Relaxed structures: CdPb2ZnO4

Hydrostatic pressure was applied to CdPb2ZnO4. The atoms and the lattice relaxed at each pressure.

CdPb2ZnO4 (Imm2), unstable to distortion according to a learned potential, relaxed in r2SCAN (VASP):
{"group": "Imm2", "cell": {"a": 5.765, "b": 5.802, "c": 9.101}, "sites": [["Cd", "2a", 0, 0, 0.3158], ["O", "8e", 0.238, 0.2479, 0.7435], ["Pb", "2a", 0, 0, 0.8741], ["Pb", "2b", 0, 0.5, 0.122], ["Zn", "2b", 0, 0.5, 0.714]]}

CdPb2ZnO4 (Imm2), unstable to distortion according to a learned potential, relaxed in PBEsol (VASP):
{"group": "Imm2", "cell": {"a": 5.76, "b": 5.791, "c": 8.887}, "sites": [["Cd", "2a", 0, 0, 0.3159], ["O", "8e", 0.238, 0.2478, 0.7434], ["Pb", "2a", 0, 0, 0.8773], ["Pb", "2b", 0, 0.5, 0.1193], ["Zn", "2b", 0, 0.5, 0.7137]]}

CdPb2ZnO4 (Imm2), unstable to distortion according to a learned potential, relaxed in HSE06 (VASP) (doubtful: it relaxed to a cell whose proportions differ from the given one's by over 8%):
{"group": "Imm2", "cell": {"a": 5.766, "b": 5.786, "c": 10.063}, "sites": [["Cd", "2a", 0, 0, 0.3058], ["O", "8e", 0.2386, 0.2462, 0.7451], ["Pb", "2a", 0, 0, 0.8616], ["Pb", "2b", 0, 0.5, 0.1346], ["Zn", "2b", 0, 0.5, 0.7178]]}

CdPb2ZnO4 (Imm2), at 2.5 GPa, relaxed in r2SCAN (VASP):
{"group": "Imm2", "cell": {"a": 5.717, "b": 5.784, "c": 8.218}, "sites": [["Cd", "2a", 0, 0, 0.6679], ["O", "8e", 0.2391, 0.2488, 0.2585], ["Pb", "2a", 0, 0, 0.1141], ["Pb", "2b", 0, 0.5, 0.8899], ["Zn", "2b", 0, 0.5, 0.2939]]}

CdPb2ZnO4 (Imm2), at 2.5 GPa, relaxed in PBEsol (VASP):
{"group": "Imm2", "cell": {"a": 5.709, "b": 5.773, "c": 8.05}, "sites": [["Cd", "2a", 0, 0, 0.6669], ["O", "8e", 0.2392, 0.2489, 0.2587], ["Pb", "2a", 0, 0, 0.111], ["Pb", "2b", 0, 0.5, 0.8926], ["Zn", "2b", 0, 0.5, 0.2948]]}

CdPb2ZnO4 (Imm2), at 2.5 GPa, relaxed in HSE06 (VASP):
{"group": "Imm2", "cell": {"a": 5.717, "b": 5.764, "c": 8.528}, "sites": [["Cd", "2a", 0, 0, 0.3233], ["O", "8e", 0.2395, 0.2465, 0.7428], ["Pb", "2a", 0, 0, 0.8803], ["Pb", "2b", 0, 0.5, 0.1156], ["Zn", "2b", 0, 0.5, 0.7097]]}

CdPb2ZnO4 (Imm2), at 5 GPa, relaxed in r2SCAN (VASP):
{"group": "Imm2", "cell": {"a": 5.68, "b": 5.765, "c": 7.792}, "sites": [["Cd", "2a", 0, 0, 0.6557], ["O", "8e", 0.2399, 0.2497, 0.26], ["Pb", "2a", 0, 0, 0.1075], ["Pb", "2b", 0, 0.5, 0.8959], ["Zn", "2b", 0, 0.5, 0.3009]]}

CdPb2ZnO4 (Imm2), at 5 GPa, relaxed in PBEsol (VASP):
{"group": "Imm2", "cell": {"a": 5.668, "b": 5.755, "c": 7.64}, "sites": [["Cd", "2a", 0, 0, 0.6539], ["O", "8e", 0.2401, 0.2499, 0.2603], ["Pb", "2a", 0, 0, 0.1045], ["Pb", "2b", 0, 0.5, 0.8986], ["Zn", "2b", 0, 0.5, 0.302]]}

CdPb2ZnO4 (Imm2), at 5 GPa, relaxed in HSE06 (VASP):
{"group": "Imm2", "cell": {"a": 5.676, "b": 5.742, "c": 8.014}, "sites": [["Cd", "2a", 0, 0, 0.6649], ["O", "8e", 0.2404, 0.2469, 0.2587], ["Pb", "2a", 0, 0, 0.1122], ["Pb", "2b", 0, 0.5, 0.8918], ["Zn", "2b", 0, 0.5, 0.2961]]}

CdPb2ZnO4 (Imm2), at 7.5 GPa, relaxed in r2SCAN (VASP):
{"group": "Imm2", "cell": {"a": 5.651, "b": 5.748, "c": 7.504}, "sites": [["Cd", "2a", 0, 0, 0.6458], ["O", "8e", 0.2405, 0.2506, 0.2614], ["Pb", "2a", 0, 0, 0.1029], ["Pb", "2b", 0, 0.5, 0.8999], ["Zn", "2b", 0, 0.5, 0.3058]]}

CdPb2ZnO4 (Imm2), at 7.5 GPa, relaxed in PBEsol (VASP):
{"group": "Imm2", "cell": {"a": 5.638, "b": 5.739, "c": 7.353}, "sites": [["Cd", "2a", 0, 0, 0.6428], ["O", "8e", 0.2407, 0.251, 0.2616], ["Pb", "2a", 0, 0, 0.0993], ["Pb", "2b", 0, 0.5, 0.9027], ["Zn", "2b", 0, 0.5, 0.3089]]}

CdPb2ZnO4 (Imm2), at 7.5 GPa, relaxed in HSE06 (VASP):
{"group": "Imm2", "cell": {"a": 5.642, "b": 5.722, "c": 7.684}, "sites": [["Cd", "2a", 0, 0, 0.6549], ["O", "8e", 0.2411, 0.2474, 0.2601], ["Pb", "2a", 0, 0, 0.107], ["Pb", "2b", 0, 0.5, 0.8967], ["Zn", "2b", 0, 0.5, 0.3013]]}
